Relaxed structures: Cu2CdGeSe3Te

In Cu2CdGeSe3Te, one Te atom in 4 was replaced by P, S or Bi. All runs used one cell of 32 atoms, in which the atoms and the lattice relaxed.

P substituting for Te in Cu2CdGeSe3Te (Cm), 1 in 4, relaxed in r2SCAN:
32
Lattice="-8.2586 0 0.0249 4.0789 8.21 -5.6419 4.0789 -8.21 -5.6419" pbc="T T T"
Se 6.13 -1.856 -9.997
Se 6.13 1.856 -9.997
Ge -2.068 0 -8.368
Cd 1.775 0 -8.37
Se 4.153 0 -7.068
Se 0.05 -4.079 -6.996
Se 0.05 4.079 -6.996
Te 3.931 -4.11 -6.939
P -0.281 0 -6.924
Te 3.931 4.11 -6.939
Cu -0.093 -1.932 -5.831
Cu -0.093 1.932 -5.831
Cu -4.145 -6.273 -5.579
Cu -0.017 -6.035 -5.582
Cu 4.066 -1.909 -5.636
Cu 4.066 1.909 -5.636
Cu -0.017 6.035 -5.582
Cu -4.145 6.273 -5.579
Se 1.961 -1.873 -4.451
Se 1.961 1.873 -4.451
Se -2.105 -2.209 -4.448
Se -2.105 2.209 -4.448
Se -2.093 -6.026 -4.344
Se -2.093 6.026 -4.344
Cd 2.1 -4.092 -2.972
Cd -2.035 0 -2.97
Cd 2.1 4.092 -2.972
Ge -2.178 -4.09 -2.913
Ge 1.951 0 -2.932
Ge -2.178 4.09 -2.913
Se 0.099 0 -1.385
Te -4.273 0 -1.284

P substituting for Te in Cu2CdGeSe3Te (Cm), 1 in 4, relaxed in PBEsol:
32
Lattice="-8.1883 0 0.0272 4.0458 8.1434 -5.6087 4.0458 -8.1434 -5.6087" pbc="T T T"
Ge -2.049 0 -8.314
Cd 1.749 0 -8.326
Se 4.095 0 -7.022
Te 3.905 -4.074 -6.88
Se 0.027 -4.048 -6.937
P -0.268 0 -6.856
Se 0.027 4.048 -6.937
Te 3.905 4.074 -6.88
Cu -0.072 -1.935 -5.789
Cu -0.072 1.935 -5.789
Cu -4.146 -1.887 -5.572
Cu -4.146 1.887 -5.572
Cu -4.101 -6.225 -5.543
Cu -0.009 -5.981 -5.544
Cu -0.009 5.981 -5.544
Cu -4.101 6.225 -5.543
Se -2.071 -2.171 -4.447
Se 1.955 -1.875 -4.446
Se 1.955 1.875 -4.446
Se -2.071 2.171 -4.447
Se 2.041 -6.289 -4.347
Se -2.066 -5.997 -4.332
Se -2.066 5.997 -4.332
Se 2.041 6.289 -4.347
Cd 2.071 -4.056 -2.953
Cd -2.034 0 -2.953
Cd 2.071 4.056 -2.953
Ge -2.167 -4.051 -2.896
Ge 1.929 0 -2.913
Ge -2.167 4.051 -2.896
Se 0.072 0 -1.362
Te -4.23 0 -1.253

S substituting for Te in Cu2CdGeSe3Te (Cm), 1 in 4, relaxed in r2SCAN:
32
Lattice="-8.2627 0 0.0177 4.0762 8.2419 -5.6122 4.0762 -8.2419 -5.6122" pbc="T T T"
Cd 1.9 0 -8.366
Ge 6.098 0 -8.418
Se 0.047 -4.09 -6.965
S -0.325 0 -7.01
Se 0.047 4.09 -6.965
Te 3.935 -4.137 -6.895
Se 4.186 0 -6.945
Te 3.935 4.137 -6.895
Cu -0.109 -1.935 -5.822
Cu -0.109 1.935 -5.822
Cu -4.133 -6.3 -5.557
Cu -0.022 -6.056 -5.554
Cu 4.048 -1.962 -5.575
Cu 4.048 1.962 -5.575
Cu -0.022 6.056 -5.554
Cu -4.133 6.3 -5.557
Se 1.925 -1.86 -4.45
Se 1.925 1.86 -4.45
Se -2.117 -2.21 -4.422
Se -2.117 2.21 -4.422
Se 2.062 -6.363 -4.332
Se -2.097 -6.046 -4.299
Se -2.097 6.046 -4.299
Se 2.062 6.363 -4.332
Cd 2.102 -4.067 -2.96
Cd 2.102 4.067 -2.96
Ge -2.166 -4.089 -2.888
Cd -2.045 0 -2.932
Ge 1.941 0 -2.914
Ge -2.166 4.089 -2.888
Se 0.098 0 -1.371
Te -4.293 0 -1.273

S substituting for Te in Cu2CdGeSe3Te (Cm), 1 in 4, relaxed in PBEsol:
32
Lattice="-8.1981 0 0.0191 4.0453 8.1794 -5.5786 4.0453 -8.1794 -5.5786" pbc="T T T"
Ge 6.05 0 -8.367
Cd 1.874 0 -8.321
Se 0.029 -4.056 -6.901
S -0.302 0 -6.946
Se 4.127 0 -6.89
Se 0.029 4.056 -6.901
Te 3.915 -4.103 -6.837
Te 3.915 4.103 -6.837
Cu -0.1 -1.922 -5.788
Cu -0.1 1.922 -5.788
Cu -4.09 -6.256 -5.521
Cu -0.011 -6.002 -5.518
Cu -4.18 -1.94 -5.518
Cu -4.18 1.94 -5.518
Cu -0.011 6.002 -5.518
Cu -4.09 6.256 -5.521
Se -2.093 -2.173 -4.418
Se 1.911 -1.864 -4.44
Se 1.911 1.864 -4.44
Se -2.093 2.173 -4.418
Se 2.054 -6.294 -4.327
Se -2.069 -6.016 -4.293
Se -2.069 6.016 -4.293
Se 2.054 6.294 -4.327
Ge -2.153 -4.056 -2.872
Cd 2.08 -4.036 -2.94
Cd -2.041 0 -2.914
Ge 1.923 0 -2.893
Cd 2.08 4.036 -2.94
Ge -2.153 4.056 -2.872
Se 0.073 0 -1.345
Te -4.251 0 -1.239

Bi substituting for Te in Cu2CdGeSe3Te (Cm), 1 in 4, spin-polarized, relaxed in r2SCAN:
32
Lattice="-8.369 0 0.0001 4.1164 8.2627 -5.6806 4.1164 -8.2627 -5.6806" pbc="T T T"
Cd 1.959 0 -8.626
Ge 6.16 0 -8.569
Se 4.192 0 -7.165
Se -0.017 -4.111 -7.111
Se -0.017 4.111 -7.111
Te 3.911 -4.127 -7.011
Te 3.911 4.127 -7.011
Bi -0.177 0 -6.794
Cu 4.1 -6.305 -5.678
Cu -0.076 -6.067 -5.69
Cu -4.198 -1.925 -5.733
Cu -4.198 1.925 -5.733
Cu -0.076 6.067 -5.69
Cu 4.1 6.305 -5.678
Cu 0.005 -2.333 -5.519
Cu 0.005 2.333 -5.519
Se 2 -6.387 -4.469
Se -2.177 -6.037 -4.485
Se -2.177 6.037 -4.485
Se 2 6.387 -4.469
Se -2.157 -2.243 -4.447
Se 2.095 -1.905 -4.431
Se 2.095 1.905 -4.431
Se -2.157 2.243 -4.447
Ge -2.242 -4.166 -2.954
Cd 2.057 -4.186 -2.988
Cd -2.071 0 -2.982
Ge -2.242 4.166 -2.954
Cd 2.057 4.186 -2.988
Ge 1.962 0 -2.918
Se 0.081 0 -1.408
Te -4.352 0 -1.325

Bi substituting for Te in Cu2CdGeSe3Te (Cm), 1 in 4, spin-polarized, relaxed in PBEsol (doubtful):
32
Lattice="-8.2953 0 0.0007 4.0805 8.1965 -5.646 4.0805 -8.1965 -5.646" pbc="T T T"
Cd 1.91 0 -8.576
Ge 6.098 0 -8.512
Se 4.117 0 -7.115
Se -0.05 -4.084 -7.048
Se -0.05 4.084 -7.048
Te 3.876 -4.087 -6.944
Te 3.876 4.087 -6.944
Bi -0.189 0 -6.718
Cu -4.137 -1.895 -5.692
Cu -4.137 1.895 -5.692
Cu 4.068 -6.256 -5.647
Cu -0.078 -6.012 -5.647
Cu -0.078 6.012 -5.647
Cu 4.068 6.256 -5.647
Cu 0.043 -2.316 -5.496
Cu 0.043 2.316 -5.496
Se 1.985 -6.321 -4.459
Se -2.161 -6.009 -4.468
Se -2.101 -2.201 -4.459
Se -2.101 2.201 -4.459
Se -2.161 6.009 -4.468
Se 1.985 6.321 -4.459
Se 2.106 -1.91 -4.419
Se 2.106 1.91 -4.419
Cd 2.017 -4.152 -2.967
Cd -2.06 0 -2.977
Cd 2.017 4.152 -2.967
Ge -2.237 -4.117 -2.936
Ge 1.945 0 -2.896
Ge -2.237 4.117 -2.936
Se 0.055 0 -1.381
Te -4.295 0 -1.294
